Relaxed structures: InGa2AlSb4

The amount of Ge in InGa2AlSb4 was varied, by putting it in place of one Sb atom (next to 2 Ga and 2 In) in cells of 32, 16 and 8 atoms. In each cell the atoms and the lattice relaxed.

Ge substituting for Sb (next to 2 Ga and 2 In) in InGa2AlSb4 (Pmm2), 6.25% Ge, relaxed in r2SCAN:
{"group": "Fmm2", "cell": {"a": 8.741, "b": 17.588, "c": 25.043}, "sites": [["Al", "8c", 0, 0.1242, 0.8786], ["Al", "8c", 0, 0.1255, 0.3789], ["Ga", "8b", 0.25, 0.25, 0.0012], ["Ga", "8c", 0, 0.1177, 0.1249], ["Ga", "8c", 0, 0.1249, 0.6213], ["Ga", "8d", 0.249, 0, 0.5012], ["Ge", "4a", 0, 0, 0.1781], ["In", "8b", 0.25, 0.25, 0.2499], ["In", "8d", 0.2319, 0, 0.2462], ["Sb", "4a", 0, 0, 0.4398], ["Sb", "4a", 0, 0, 0.6813], ["Sb", "4a", 0, 0, 0.9403], ["Sb", "8c", 0, 0.2483, 0.18], ["Sb", "8c", 0, 0.2496, 0.9399], ["Sb", "16e", 0.2477, 0.1248, 0.0614], ["Sb", "16e", 0.2495, 0.1234, 0.3176]]}

Ge substituting for Sb (next to 2 Ga and 2 In) in InGa2AlSb4 (Pmm2), 6.25% Ge, relaxed in PBEsol:
{"group": "Fmm2", "cell": {"a": 8.704, "b": 17.525, "c": 24.933}, "sites": [["Al", "8c", 0, 0.1242, 0.8786], ["Al", "8c", 0, 0.1255, 0.3788], ["Ga", "8b", 0.25, 0.25, 0.0013], ["Ga", "8c", 0, 0.1179, 0.125], ["Ga", "8c", 0, 0.1247, 0.6214], ["Ga", "8d", 0.2489, 0, 0.5013], ["Ge", "4a", 0, 0, 0.1782], ["In", "8b", 0.25, 0.25, 0.2499], ["In", "8d", 0.2319, 0, 0.2461], ["Sb", "4a", 0, 0, 0.4398], ["Sb", "4a", 0, 0, 0.6816], ["Sb", "4a", 0, 0, 0.9405], ["Sb", "8c", 0, 0.2484, 0.18], ["Sb", "8c", 0, 0.2495, 0.94], ["Sb", "16e", 0.2475, 0.1249, 0.0614], ["Sb", "16e", 0.2496, 0.1233, 0.3174]]}

Ge substituting for Sb (next to 2 Ga and 2 In) in InGa2AlSb4 (Pmm2), 12.5% Ge, relaxed in r2SCAN:
16
Lattice="-4.3585 4.3325 0 -4.3585 -4.3325 0 4.3585 0 12.5662" pbc="T T T"
Al -4.383 0 0.088
Al 0.025 0 0.088
Sb -2.179 0 1.619
Sb -6.538 0 1.67
Ga -2.179 -2.145 3.185
Ga -2.179 2.145 3.185
Sb -4.359 -2.166 4.707
Sb -4.359 2.166 4.707
Ga -4.468 0 6.271
Ga 0.11 0 6.271
Ge 2.179 0 7.62
Sb -2.179 0 7.669
In -2.179 -2.308 9.33
In -2.179 2.308 9.33
Sb 0 -2.166 11.112
Sb 0 2.166 11.112

Ge substituting for Sb (next to 2 Ga and 2 In) in InGa2AlSb4 (Pmm2), 12.5% Ge, relaxed in PBEsol:
16
Lattice="-4.3347 4.3236 0 -4.3347 -4.3236 0 4.3347 0 12.5119" pbc="T T T"
Al -4.361 0 0.082
Al 0.026 0 0.082
Sb -2.167 0 1.613
Sb -6.502 0 1.669
Ga -2.167 -2.139 3.172
Ga -2.167 2.139 3.172
Sb -4.335 -2.162 4.694
Sb -4.335 2.162 4.694
Ga -4.441 0 6.248
Ga 0.106 0 6.248
Sb -2.167 0 7.643
Ge 2.167 0 7.595
In -2.167 -2.302 9.278
In -2.167 2.302 9.278
Sb 0 -2.162 11.057
Sb 0 2.162 11.057

Ge substituting for Sb (next to 2 Ga and 2 In) in InGa2AlSb4 (Pmm2), 25% Ge, relaxed in r2SCAN:
8
Lattice="4.2488 0 0 0 4.3072 0 0 0 12.6379" pbc="T T T"
Al 0 0 0.072
Sb 2.124 0 1.686
Ga 2.124 2.154 3.229
Sb 0 2.154 4.801
Ga 0 0 6.378
Ge 2.124 0 7.667
In 2.124 2.154 9.24
Sb 0 2.154 11.16

Ge substituting for Sb (next to 2 Ga and 2 In) in InGa2AlSb4 (Pmm2), 25% Ge, relaxed in PBEsol:
8
Lattice="4.23 0 0 0 4.2876 0 0 0 12.5979" pbc="T T T"
Al 0 0 0.069
Sb 2.115 0 1.683
Ga 2.115 2.144 3.22
Sb 0 2.144 4.79
Ga 0 0 6.36
Ge 2.115 0 7.645
In 2.115 2.144 9.211
Sb 0 2.144 11.115
